Relaxed structures: Au3Cu3Sn2

Shear strain was applied to Au3Cu3Sn2 between [010] and [100]. The strain is the decrease of the right angle between them, in hundredths of a radian. Indices refer to the conventional cell of the ordered crystal (Amm2). Only the atoms relaxed in the strained cells.

Au3Cu3Sn2 (Amm2), +1.5% shear strain between [010] and [100], relaxed in PBEsol (VASP):
{"group": "C2", "cell": {"a": 6.091, "b": 9.861, "c": 4.401, "beta": 90.86}, "sites": [["Au", "2b", 0, 0.8234, 0.5], ["Au", "4c", 0.2441, 0.9299, 0.0025], ["Cu", "2a", 0, 0.1579, 0], ["Cu", "4c", 0.2089, 0.085, 0.5019], ["Sn", "2a", 0, 0.6601, 0], ["Sn", "2b", 0, 0.3287, 0.5]]}

Au3Cu3Sn2 (Amm2), +3% shear strain between [010] and [100], relaxed in PBEsol (VASP):
{"group": "C2", "cell": {"a": 6.092, "b": 9.861, "c": 4.402, "beta": 91.72}, "sites": [["Au", "2b", 0, 0.823, 0.5], ["Au", "4c", 0.2438, 0.9301, 0.0047], ["Cu", "2a", 0, 0.1583, 0], ["Cu", "4c", 0.2087, 0.0849, 0.5036], ["Sn", "2a", 0, 0.6601, 0], ["Sn", "2b", 0, 0.3286, 0.5]]}

Au3Cu3Sn2 (Amm2), +4.5% shear strain between [010] and [100], relaxed in PBEsol (VASP):
{"group": "C2", "cell": {"a": 6.093, "b": 9.861, "c": 4.402, "beta": 92.58}, "sites": [["Au", "2b", 0, 0.8225, 0.5], ["Au", "4c", 0.2432, 0.9305, 0.0069], ["Cu", "2a", 0, 0.1589, 0], ["Cu", "4c", 0.2085, 0.0846, 0.5051], ["Sn", "2a", 0, 0.66, 0], ["Sn", "2b", 0, 0.3284, 0.5]]}
